Relaxed structures: BaYAg2

In BaYAg2, a fraction x of the Ag atoms was replaced by Li. Every composition used one cell of 8 atoms with 4 of these sites, and the atoms and the lattice relaxed.

BaYAg2 (P4/mmm), relaxed in PBEsol (our DFT code):
{"group": "P4/mmm", "cell": {"a": 3.739, "c": 7.715}, "sites": [["Ag", "2h", 0.5, 0.5, 0.3032], ["Ba", "1a", 0, 0, 0], ["Y", "1b", 0, 0, 0.5]]}

BaYAg2 (P4/mmm), relaxed in r2SCAN+SOC (our DFT code):
{"group": "P4/mmm", "cell": {"a": 3.797, "c": 7.833}, "sites": [["Ag", "2h", 0.5, 0.5, 0.3051], ["Ba", "1a", 0, 0, 0], ["Y", "1b", 0, 0, 0.5]]}

BaYAg2 (P4/mmm), relaxed in SCAN+rVV10 (VASP):
{"group": "P4/mmm", "cell": {"a": 3.762, "c": 7.756}, "sites": [["Ag", "2h", 0.5, 0.5, 0.3052], ["Ba", "1a", 0, 0, 0], ["Y", "1b", 0, 0, 0.5]]}

BaYAg2 (P4/mmm), relaxed in HSE06 (our DFT code):
{"group": "P4/mmm", "cell": {"a": 3.855, "c": 7.808}, "sites": [["Ag", "2h", 0.5, 0.5, 0.3045], ["Ba", "1a", 0, 0, 0], ["Y", "1b", 0, 0, 0.5]]}

BaYAg2 (P4/mmm), relaxed in vdW-DF-cx (SIESTA):
{"group": "P4/mmm", "cell": {"a": 3.724, "c": 7.72}, "sites": [["Ag", "2h", 0.5, 0.5, 0.2995], ["Ba", "1a", 0, 0, 0], ["Y", "1b", 0, 0, 0.5]]}

Ba2Y2LiAg3 (I4mm), relaxed in PBEsol (our DFT code):
{"group": "I4mm", "cell": {"a": 5.329, "c": 15.515}, "sites": [["Ag", "2a", 0, 0, 0.3442], ["Ag", "2a", 0, 0, 0.6547], ["Ag", "2a", 0, 0, 0.853], ["Ba", "4b", 0, 0.5, 0.4967], ["Li", "2a", 0, 0, 0.1454], ["Y", "4b", 0, 0.5, 0.2546]]}

Ba2Y2LiAg3 (I4mm), relaxed in r2SCAN+SOC (our DFT code):
{"group": "I4mm", "cell": {"a": 5.416, "c": 15.779}, "sites": [["Ag", "2a", 0, 0, 0.3427], ["Ag", "2a", 0, 0, 0.6557], ["Ag", "2a", 0, 0, 0.852], ["Ba", "4b", 0, 0.5, 0.4968], ["Li", "2a", 0, 0, 0.1469], ["Y", "4b", 0, 0.5, 0.2546]]}

Ba2Y2LiAg3 (I4mm), relaxed in HSE06 (our DFT code):
{"group": "I4mm", "cell": {"a": 5.484, "c": 15.763}, "sites": [["Ag", "2a", 0, 0, 0.3423], ["Ag", "2a", 0, 0, 0.6552], ["Ag", "2a", 0, 0, 0.8527], ["Ba", "4b", 0, 0.5, 0.4972], ["Li", "2a", 0, 0, 0.1466], ["Y", "4b", 0, 0.5, 0.2543]]}

BaYLiAg (I4/mmm), relaxed in PBEsol (our DFT code):
{"group": "I4/mmm", "cell": {"a": 5.371, "c": 15.604}, "sites": [["Ag", "4e", 0, 0, 0.1582], ["Ba", "4c", 0, 0.5, 0], ["Li", "4e", 0, 0, 0.3581], ["Y", "4d", 0, 0.5, 0.25]]}

BaYLiAg (I4/mmm), relaxed in r2SCAN+SOC (our DFT code):
{"group": "I4/mmm", "cell": {"a": 5.466, "c": 15.902}, "sites": [["Ag", "4e", 0, 0, 0.1597], ["Ba", "4c", 0, 0.5, 0], ["Li", "4e", 0, 0, 0.3567], ["Y", "4d", 0, 0.5, 0.25]]}

BaYLiAg (I4/mmm), relaxed in SCAN+rVV10 (VASP):
{"group": "I4/mmm", "cell": {"a": 5.411, "c": 15.781}, "sites": [["Ag", "4e", 0, 0, 0.1609], ["Ba", "4c", 0, 0.5, 0], ["Li", "4e", 0, 0, 0.3564], ["Y", "4d", 0, 0.5, 0.25]]}

BaYLiAg (I4/mmm), relaxed in HSE06 (our DFT code):
{"group": "I4/mmm", "cell": {"a": 5.528, "c": 15.902}, "sites": [["Ag", "4e", 0, 0, 0.1596], ["Ba", "4c", 0, 0.5, 0], ["Li", "4e", 0, 0, 0.357], ["Y", "4d", 0, 0.5, 0.25]]}

BaYLiAg (I4/mmm), relaxed in vdW-DF-cx (SIESTA):
{"group": "I4/mmm", "cell": {"a": 5.38, "c": 15.456}, "sites": [["Ag", "4e", 0, 0, 0.1566], ["Ba", "4c", 0, 0.5, 0], ["Li", "4e", 0, 0, 0.3589], ["Y", "4d", 0, 0.5, 0.25]]}

Ba2Y2Li3Ag (I4mm), relaxed in PBEsol (our DFT code):
{"group": "I4mm", "cell": {"a": 5.418, "c": 16.096}, "sites": [["Ag", "2a", 0, 0, 0.8459], ["Ba", "4b", 0, 0.5, 0.4928], ["Li", "2a", 0, 0, 0.1471], ["Li", "2a", 0, 0, 0.3584], ["Li", "2a", 0, 0, 0.6445], ["Y", "4b", 0, 0.5, 0.2593]]}

Ba2Y2Li3Ag (I4mm), relaxed in r2SCAN+SOC (our DFT code):
{"group": "I4mm", "cell": {"a": 5.515, "c": 16.483}, "sites": [["Ag", "2a", 0, 0, 0.8441], ["Ba", "4b", 0, 0.5, 0.4927], ["Li", "2a", 0, 0, 0.1487], ["Li", "2a", 0, 0, 0.3569], ["Li", "2a", 0, 0, 0.6459], ["Y", "4b", 0, 0.5, 0.2595]]}

Ba2Y2Li3Ag (I4mm), relaxed in HSE06 (our DFT code):
{"group": "I4mm", "cell": {"a": 5.584, "c": 16.287}, "sites": [["Ag", "2a", 0, 0, 0.8438], ["Ba", "4b", 0, 0.5, 0.4942], ["Li", "2a", 0, 0, 0.1495], ["Li", "2a", 0, 0, 0.3566], ["Li", "2a", 0, 0, 0.6459], ["Y", "4b", 0, 0.5, 0.2579]]}

BaYLi2 (P4/mmm), relaxed in r2SCAN (our DFT code):
{"group": "P4/mmm", "cell": {"a": 4.016, "c": 8.248}, "sites": [["Ba", "1a", 0, 0, 0], ["Li", "2h", 0.5, 0.5, 0.2937], ["Y", "1b", 0, 0, 0.5]]}

BaYLi2 (P4/mmm), relaxed in PBEsol (our DFT code):
{"group": "P4/mmm", "cell": {"a": 3.928, "c": 8.081}, "sites": [["Ba", "1a", 0, 0, 0], ["Li", "2h", 0.5, 0.5, 0.2896], ["Y", "1b", 0, 0, 0.5]]}

BaYLi2 (P4/mmm), relaxed in r2SCAN+SOC (our DFT code):
{"group": "P4/mmm", "cell": {"a": 4.016, "c": 8.24}, "sites": [["Ba", "1a", 0, 0, 0], ["Li", "2h", 0.5, 0.5, 0.2937], ["Y", "1b", 0, 0, 0.5]]}

BaYLi2 (P4/mmm), relaxed in HSE06 (our DFT code):
{"group": "P4/mmm", "cell": {"a": 4.036, "c": 8.18}, "sites": [["Ba", "1a", 0, 0, 0], ["Li", "2h", 0.5, 0.5, 0.2932], ["Y", "1b", 0, 0, 0.5]]}
